Relaxed structures: PbAl2ZrO6

Films of PbAl2ZrO6 with (10-10) faces were cut to different thicknesses. Each has the bulk's composition, and bare surfaces. Indices refer to the conventional cell of the ordered crystal (P-3m1). The in-plane lattice was held at the bulk's, and all atoms relaxed.

The (10-10) surface of PbAl2ZrO6 (P-3m1), 6.0 Å film, relaxed in HSE06:
20
Lattice="3.4624 0 0 0 11.7267 0 0 0 17.9742" pbc="T T F"
O 0 0.726 6.422
O 0 4.094 6.459
Al 0 2.464 6.881
Pb 1.731 5.503 7.303
Zr 1.731 11.663 7.538
O 1.731 2.231 7.643
O 1.731 9.479 7.787
Al 0 9.004 8.462
O 0 11.04 8.49
O 0 7.282 8.697
O 1.731 4.444 9.277
O 1.731 0.686 9.484
Al 1.731 2.723 9.512
O 0 2.248 10.188
O 0 9.496 10.331
Zr 0 0.063 10.436
Pb 0 6.224 10.672
Al 1.731 9.263 11.093
O 1.731 7.633 11.516
O 1.731 11.001 11.553

The (10-10) surface of PbAl2ZrO6 (P-3m1), 6.0 Å film, relaxed in PBEsol:
20
Lattice="3.4462 0 0 0 11.7972 0 0 0 17.9742" pbc="T T F"
O 0 0.761 6.445
O 0 4.151 6.46
Al 0 2.516 6.911
Pb 1.723 5.561 7.332
Zr 1.723 11.757 7.542
O 1.723 2.277 7.672
O 1.723 9.547 7.741
Al 0 9.051 8.42
O 0 11.095 8.496
O 0 7.311 8.638
O 1.723 4.486 9.337
O 1.723 0.702 9.478
Al 1.723 2.747 9.554
O 0 2.25 10.233
O 0 9.52 10.302
Zr 0 0.04 10.432
Pb 0 6.236 10.642
Al 1.723 9.281 11.063
O 1.723 7.646 11.514
O 1.723 11.036 11.529

The (10-10) surface of PbAl2ZrO6 (P-3m1), 6.0 Å film, relaxed in r2SCAN:
20
Lattice="3.4581 0 0 0 11.7928 0 0 0 17.9742" pbc="T T F"
O 0 0.752 6.422
O 0 4.126 6.468
Al 0 2.494 6.893
Pb 1.729 5.553 7.306
Zr 1.729 11.736 7.534
O 1.729 2.26 7.656
O 1.729 9.521 7.782
Al 0 9.041 8.453
O 0 11.096 8.488
O 0 7.312 8.685
O 1.729 4.48 9.289
O 1.729 0.697 9.486
Al 1.729 2.752 9.521
O 0 2.272 10.192
O 0 9.533 10.318
Zr 0 0.057 10.44
Pb 0 6.24 10.668
Al 1.729 9.299 11.081
O 1.729 7.667 11.506
O 1.729 11.041 11.552

The (10-10) surface of PbAl2ZrO6 (P-3m1), 6.0 Å film, relaxed in r2SCAN+rVV10:
20
Lattice="3.444 0 0 0 11.7961 0 0 0 17.9742" pbc="T T F"
O 0 0.76 6.427
O 0 4.135 6.478
Al 0 2.503 6.903
Pb 1.722 5.568 7.311
Zr 1.722 11.744 7.535
O 1.722 2.265 7.667
O 1.722 9.52 7.774
Al 0 9.036 8.445
O 0 11.097 8.488
O 0 7.307 8.683
O 1.722 4.489 9.291
O 1.722 0.699 9.486
Al 1.722 2.76 9.529
O 0 2.277 10.2
O 0 9.531 10.307
Zr 0 0.052 10.439
Pb 0 6.229 10.663
Al 1.722 9.293 11.072
O 1.722 7.661 11.497
O 1.722 11.036 11.547

The (10-10) surface of PbAl2ZrO6 (P-3m1), 9.0 Å film, relaxed in PBEsol:
30
Lattice="3.4462 0 0 0 11.7972 0 0 0 20.9588" pbc="T T F"
O 0 4.139 6.392
O 0 0.72 6.534
Al 0 2.521 6.9
Pb 1.723 5.64 7.19
Zr 1.723 11.702 7.58
O 1.723 2.292 7.665
O 1.723 9.564 7.672
O 0 7.306 8.398
Al 0 9.031 8.379
O 0 10.978 8.573
O 1.723 4.483 9.24
O 1.723 0.779 9.499
Al 1.723 2.758 9.538
O 0 2.423 10.392
Zr 0 0 10.479
Pb 0 5.899 10.479
O 0 9.375 10.567
Al 1.723 9.039 11.421
O 1.723 11.018 11.459
O 1.723 7.314 11.718
O 0 0.819 12.385
Al 0 2.766 12.58
O 0 4.491 12.561
O 1.723 2.233 13.287
O 1.723 9.505 13.294
Zr 1.723 0.095 13.379
Pb 1.723 6.157 13.769
Al 0 9.276 14.059
O 0 11.077 14.425
O 0 7.658 14.567

The (10-10) surface of PbAl2ZrO6 (P-3m1), 9.0 Å film, relaxed in r2SCAN:
30
Lattice="3.4581 0 0 0 11.7928 0 0 0 20.9588" pbc="T T F"
O 0 3.936 6.383
O 0 0.495 6.524
Al 0 2.304 6.866
Pb 1.729 5.434 7.07
O 1.729 9.408 7.055
O 1.729 2.121 7.509
Zr 1.729 11.467 7.492
Al 0 8.889 7.763
O 0 7.29 8.316
O 0 10.545 8.564
O 1.729 4.443 9.146
O 1.729 0.454 9.348
Al 1.729 2.689 9.28
O 0 2.222 9.768
Zr 0 0 10.479
Pb 0 5.896 10.479
O 0 9.571 11.191
O 1.729 11.339 11.61
Al 1.729 9.104 11.679
O 1.729 7.35 11.813
O 0 1.248 12.395
O 0 4.503 12.643
Al 0 2.903 13.196
Zr 1.729 0.326 13.467
O 1.729 9.671 13.45
O 1.729 2.385 13.904
Pb 1.729 6.359 13.888
Al 0 9.488 14.092
O 0 11.298 14.435
O 0 7.856 14.576

The (10-10) surface of PbAl2ZrO6 (P-3m1), 9.0 Å film, relaxed in r2SCAN+rVV10:
30
Lattice="3.444 0 0 0 11.7961 0 0 0 20.9588" pbc="T T F"
O 0 3.951 6.395
O 0 0.507 6.529
Al 0 2.318 6.876
Pb 1.722 5.45 7.085
O 1.722 9.417 7.061
O 1.722 2.132 7.525
Zr 1.722 11.478 7.498
Al 0 8.897 7.773
O 0 7.299 8.329
O 0 10.556 8.568
O 1.722 4.453 9.151
Al 1.722 2.699 9.297
O 1.722 0.465 9.351
O 0 2.234 9.791
Zr 0 0 10.479
Pb 0 5.898 10.479
O 0 9.562 11.167
O 1.722 11.331 11.608
Al 1.722 9.097 11.662
O 1.722 7.343 11.808
O 0 1.24 12.39
O 0 4.497 12.63
Al 0 2.899 13.186
O 1.722 9.664 13.433
Zr 1.722 0.318 13.461
O 1.722 2.379 13.897
Pb 1.722 6.346 13.873
Al 0 9.478 14.082
O 0 11.289 14.429
O 0 7.845 14.564

The (10-10) surface of PbAl2ZrO6 (P-3m1), 11.9 Å film, relaxed in HSE06:
40
Lattice="3.4624 0 0 0 11.7267 0 0 0 23.9433" pbc="T T F"
O 0 3.884 6.476
O 0 0.554 6.845
Pb 1.731 5.626 6.77
O 1.731 9.622 6.838
Al 0 2.335 7.095
Al 0 8.969 7.35
O 0 7.305 7.531
Zr 1.731 11.478 7.776
O 1.731 2.154 7.869
O 0 10.295 8.626
O 1.731 4.926 8.995
Al 1.731 3.252 9.307
O 1.731 0.124 9.737
O 0 2.841 9.947
Pb 0 6.296 10.334
Zr 0 11.018 10.698
O 0 9.097 11.433
Al 0 2.919 11.79
O 0 0.99 11.944
O 0 4.66 11.971
O 1.731 7.067 11.973
O 1.731 10.737 11.999
Al 1.731 8.808 12.154
O 1.731 2.629 12.511
Zr 1.731 0.708 13.245
Pb 1.731 5.43 13.609
O 1.731 8.885 13.996
O 0 11.602 14.206
Al 0 8.475 14.636
O 0 6.801 14.949
O 1.731 1.432 15.318
O 0 9.572 16.075
Zr 0 0.249 16.168
O 1.731 4.422 16.412
Al 1.731 2.758 16.593
Al 1.731 9.391 16.849
O 0 2.105 17.105
O 1.731 11.172 17.098
Pb 0 6.101 17.174
O 1.731 7.843 17.467

The (10-10) surface of PbAl2ZrO6 (P-3m1), 11.9 Å film, relaxed in PBEsol:
40
Lattice="3.4462 0 0 0 11.7972 0 0 0 23.9433" pbc="T T F"
O 0 3.936 6.493
O 0 0.572 6.842
Pb 1.723 5.672 6.814
O 1.723 9.691 6.856
Al 0 2.369 7.105
Al 0 9.034 7.376
O 0 7.357 7.588
Zr 1.723 11.57 7.786
O 1.723 2.177 7.879
O 0 10.385 8.642
O 1.723 4.963 9.023
Al 1.723 3.276 9.334
O 1.723 0.171 9.745
O 0 2.85 9.968
Pb 0 6.346 10.332
Zr 0 11.1 10.693
O 0 9.153 11.388
Al 0 2.937 11.82
O 0 0.998 11.951
O 0 4.689 11.979
O 1.723 7.108 11.965
O 1.723 10.799 11.993
Al 1.723 8.86 12.123
O 1.723 2.644 12.555
Zr 1.723 0.697 13.251
Pb 1.723 5.451 13.612
O 1.723 8.947 13.976
O 0 11.626 14.198
Al 0 8.521 14.609
O 0 6.834 14.92
O 1.723 1.413 15.301
O 0 9.621 16.064
Zr 0 0.227 16.157
O 1.723 4.44 16.356
Al 1.723 2.764 16.567
Al 1.723 9.428 16.838
O 0 2.106 17.088
Pb 0 6.125 17.129
O 1.723 11.225 17.101
O 1.723 7.861 17.45

The (10-10) surface of PbAl2ZrO6 (P-3m1), 11.9 Å film, relaxed in r2SCAN:
40
Lattice="3.4581 0 0 0 11.7928 0 0 0 23.9433" pbc="T T F"
O 0 3.911 6.494
O 0 0.565 6.835
Pb 1.729 5.658 6.781
O 1.729 9.664 6.843
Al 0 2.352 7.101
Al 0 9.011 7.364
O 0 7.345 7.57
Zr 1.729 11.544 7.769
O 1.729 2.174 7.87
O 0 10.35 8.63
O 1.729 4.95 8.996
Al 1.729 3.271 9.312
O 1.729 0.147 9.734
O 0 2.857 9.952
Pb 0 6.34 10.329
Zr 0 11.08 10.696
O 0 9.142 11.425
Al 0 2.939 11.795
O 0 1.001 11.942
O 0 4.684 11.966
O 1.729 7.109 11.978
O 1.729 10.792 12.001
Al 1.729 8.854 12.148
O 1.729 2.65 12.518
Zr 1.729 0.713 13.247
Pb 1.729 5.453 13.614
O 1.729 8.936 13.991
O 0 11.645 14.21
Al 0 8.521 14.631
O 0 6.843 14.947
O 1.729 1.443 15.313
O 0 9.619 16.073
Zr 0 0.249 16.174
O 1.729 4.448 16.373
Al 1.729 2.781 16.579
Al 1.729 9.441 16.843
O 0 2.129 17.1
O 1.729 11.228 17.108
Pb 0 6.135 17.162
O 1.729 7.881 17.449

The (10-10) surface of PbAl2ZrO6 (P-3m1), 11.9 Å film, relaxed in r2SCAN+rVV10:
40
Lattice="3.444 0 0 0 11.7961 0 0 0 23.9433" pbc="T T F"
O 0 3.916 6.521
O 0 0.564 6.84
Pb 1.722 5.659 6.805
O 1.722 9.659 6.86
Al 0 2.352 7.114
Al 0 9.008 7.386
O 0 7.343 7.609
Zr 1.722 11.547 7.779
O 1.722 2.17 7.883
O 0 10.355 8.643
O 1.722 4.948 9.009
Al 1.722 3.269 9.326
O 1.722 0.162 9.739
O 0 2.85 9.962
Pb 0 6.347 10.331
Zr 0 11.086 10.698
O 0 9.141 11.412
Al 0 2.943 11.805
O 0 1.002 11.944
O 0 4.688 11.961
O 1.722 7.108 11.982
O 1.722 10.794 11.999
Al 1.722 8.853 12.138
O 1.722 2.655 12.532
Zr 1.722 0.71 13.245
Pb 1.722 5.449 13.612
O 1.722 8.946 13.981
O 0 11.634 14.204
Al 0 8.527 14.617
O 0 6.849 14.934
O 1.722 1.441 15.3
O 0 9.626 16.061
Zr 0 0.249 16.165
O 1.722 4.453 16.335
Al 1.722 2.789 16.558
Al 1.722 9.445 16.829
O 0 2.137 17.084
Pb 0 6.137 17.138
O 1.722 11.232 17.103
O 1.722 7.88 17.423
